Relaxed structures: Y6P5As

One point defect at a time was put into Y6P5As: P vacancy (site 1 of 3); Ar interstitial. The perfect cell has 36 atoms. Its lattice was held, and the atoms relaxed.

Y6P5As (C2/m), relaxed in r2SCAN+D3(BJ)-ATM:
{"group": "C2/m", "cell": {"a": 6.964, "b": 12.059, "c": 6.964, "beta": 109.46}, "sites": [["As", "2a", 0, 0, 0], ["P", "2d", 0, 0.5, 0.5], ["P", "4g", 0, 0.3333, 0], ["P", "4h", 0, 0.1659, 0.5], ["Y", "4i", 0.2469, 0.5, 0.2519], ["Y", "8j", 0.2474, 0.3314, 0.748]]}

A neutral P vacancy (site 1 of 3) in Y6P5As (C2/m), 36-atom cell, relaxed in r2SCAN:
{"group": "C2/m", "cell": {"a": 13.386, "b": 12.107, "c": 11.415, "beta": 115.24}, "sites": [["As", "2c", 0, 0, 0.5], ["As", "4i", 0.1694, 0.5, 0.8348], ["P", "4g", 0, 0.3326, 0], ["P", "4h", 0, 0.3331, 0.5], ["P", "4i", 0.1666, 0.5, 0.3333], ["P", "8j", 0.1657, 0.1653, 0.3315], ["P", "8j", 0.1659, 0.1659, 0.8342], ["Y", "4i", 0.0003, 0, 0.2518], ["Y", "4i", 0.166, 0.5, 0.5807], ["Y", "4i", 0.1672, 0.5, 0.086], ["Y", "8j", 0.0021, 0.3318, 0.2512], ["Y", "8j", 0.1683, 0.1689, 0.5838], ["Y", "8j", 0.1695, 0.1734, 0.085]]}

A neutral P vacancy (site 1 of 3) in Y6P5As (C2/m), 36-atom cell, relaxed in PBEsol:
{"group": "C2/m", "cell": {"a": 13.19, "b": 11.941, "c": 11.255, "beta": 115.24}, "sites": [["As", "2b", 0, 0.5, 0], ["As", "4i", 0.1695, 0, 0.3349], ["P", "4g", 0, 0.167, 0], ["P", "4h", 0, 0.167, 0.5], ["P", "4i", 0.1666, 0, 0.8333], ["P", "8j", 0.1658, 0.3349, 0.8316], ["P", "8j", 0.1659, 0.334, 0.3341], ["Y", "4i", 0.0003, 0.5, 0.7515], ["Y", "4i", 0.1659, 0, 0.0805], ["Y", "4i", 0.1675, 0, 0.5863], ["Y", "8j", 0.0024, 0.1684, 0.7513], ["Y", "8j", 0.1683, 0.331, 0.0838], ["Y", "8j", 0.1693, 0.3263, 0.585]]}

A neutral P vacancy (site 1 of 3) in Y6P5As (C2/m), 36-atom cell, relaxed in r2SCAN+D3(BJ)-ATM:
{"group": "C2/m", "cell": {"a": 13.336, "b": 12.059, "c": 11.371, "beta": 115.24}, "sites": [["As", "2c", 0, 0, 0.5], ["As", "4i", 0.1692, 0.5, 0.8347], ["P", "4g", 0, 0.3327, 0], ["P", "4h", 0, 0.3331, 0.5], ["P", "4i", 0.1666, 0.5, 0.3333], ["P", "8j", 0.1657, 0.1653, 0.3316], ["P", "8j", 0.1662, 0.1661, 0.8342], ["Y", "4i", 0.0001, 0, 0.2506], ["Y", "4i", 0.166, 0.5, 0.5807], ["Y", "4i", 0.1672, 0.5, 0.086], ["Y", "8j", 0.002, 0.3317, 0.2512], ["Y", "8j", 0.1683, 0.1688, 0.5839], ["Y", "8j", 0.1686, 0.1725, 0.0845]]}

A neutral Ar interstitial in Y6P5As (C2/m), 36-atom cell, relaxed in r2SCAN:
37
Lattice="-1.1652 -6.0533 -6.5906 -1.1652 6.0533 -6.5906 9.32 0 -6.5908" pbc="T T T"
Y 4.655 0 -18.099
P 2.56 0 -16.368
Y 7.003 0 -14.854
Y 6.956 -3.998 -14.838
Y 6.956 3.998 -14.838
Y 0.036 0 -14.661
P 4.672 -4.035 -13.181
P 1.174 -2.01 -13.167
P 8.13 -2.014 -13.182
As 4.675 0 -13.159
P 1.174 2.01 -13.167
P 8.13 2.014 -13.182
P 4.672 4.035 -13.181
Y 2.427 -3.886 -11.581
Y 2.427 3.886 -11.581
Y -1.178 -2.022 -11.507
Y 5.842 -2.039 -11.52
Y 2.319 0 -11.502
Y -1.178 2.022 -11.507
Y 5.842 2.039 -11.52
P 6.984 -4.042 -9.889
P 3.516 -2.009 -9.898
P -0.016 0 -9.908
P 6.983 0 -9.89
P 3.516 2.009 -9.898
P 6.984 4.042 -9.889
P -0.135 -3.854 -9.807
P -0.135 3.854 -9.807
Y 1.133 -2.031 -8.274
Y 4.714 0 -8.275
Y 1.133 2.031 -8.274
Y 4.682 -4.015 -8.25
Y 4.682 4.015 -8.25
As 2.347 0 -6.846
As 9.299 0 -6.593
Y -0.175 0 -5.001
Ar 2.336 0 -4.111

A neutral Ar interstitial in Y6P5As (C2/m), 36-atom cell, relaxed in PBEsol:
37
Lattice="-1.1476 -5.9707 -6.4946 -1.1476 5.9707 -6.4946 9.191 0 -6.4969" pbc="T T T"
Y 4.59 0 -17.838
P 5.742 -1.979 -16.24
P 5.742 1.979 -16.24
P 2.517 0 -16.129
Y 6.855 -3.946 -14.627
Y 6.912 0 -14.639
Y 6.855 3.946 -14.627
Y 0.039 0 -14.459
P 4.613 -3.98 -12.988
P 1.16 -1.983 -12.975
P 8.017 -1.992 -13.001
As 4.611 0 -12.972
P 1.16 1.983 -12.975
P 8.017 1.992 -13.001
P 4.613 3.98 -12.988
Y 2.394 -3.835 -11.4
Y 5.763 -2.014 -11.352
Y 5.763 2.014 -11.352
Y 2.394 3.835 -11.4
Y -1.158 -1.994 -11.347
Y 2.285 0 -11.338
Y -1.158 1.994 -11.347
P -0.013 0 -9.761
P -0.127 -3.814 -9.671
P 3.471 -1.97 -9.747
P 6.886 0 -9.75
P 3.471 1.97 -9.747
P -0.127 3.814 -9.671
Y 1.121 -2.011 -8.152
Y 4.659 0 -8.151
Y 1.121 2.011 -8.152
Y 4.613 -3.95 -8.126
Y 4.613 3.95 -8.126
As 2.316 0 -6.743
As 9.164 0 -6.5
Y -0.166 0 -4.931
Ar 2.303 0 -4.059

A neutral Ar interstitial in Y6P5As (C2/m), 36-atom cell, relaxed in r2SCAN+D3(BJ)-ATM:
37
Lattice="-1.1614 -6.0297 -6.566 -1.1614 6.0297 -6.566 9.284 0 -6.5653" pbc="T T T"
Y 4.636 0 -18.032
P 2.547 0 -16.307
Y 6.927 -3.983 -14.782
Y 6.976 0 -14.798
Y 6.927 3.983 -14.782
Y 0.034 0 -14.61
P 4.653 -4.019 -13.131
P 1.168 -2.003 -13.118
P 8.099 -2.008 -13.133
As 4.656 0 -13.109
P 1.168 2.003 -13.118
P 8.099 2.008 -13.133
P 4.653 4.019 -13.131
Y 2.415 -3.873 -11.534
Y -1.175 -2.014 -11.466
Y 5.818 -2.032 -11.476
Y 2.308 0 -11.459
Y -1.175 2.014 -11.466
Y 5.818 2.032 -11.476
Y 2.415 3.873 -11.534
P 6.956 -4.027 -9.851
P 3.502 -2.001 -9.859
P -0.016 0 -9.871
P 6.956 0 -9.853
P 3.502 2.001 -9.859
P 6.956 4.027 -9.851
P -0.134 -3.841 -9.772
P -0.134 3.841 -9.772
Y 4.662 -3.998 -8.217
Y 1.129 -2.024 -8.242
Y 4.696 0 -8.242
Y 1.129 2.024 -8.242
Y 4.662 3.998 -8.217
As 2.337 0 -6.819
As 9.262 0 -6.568
Y -0.172 0 -4.982
Ar 2.326 0 -4.096
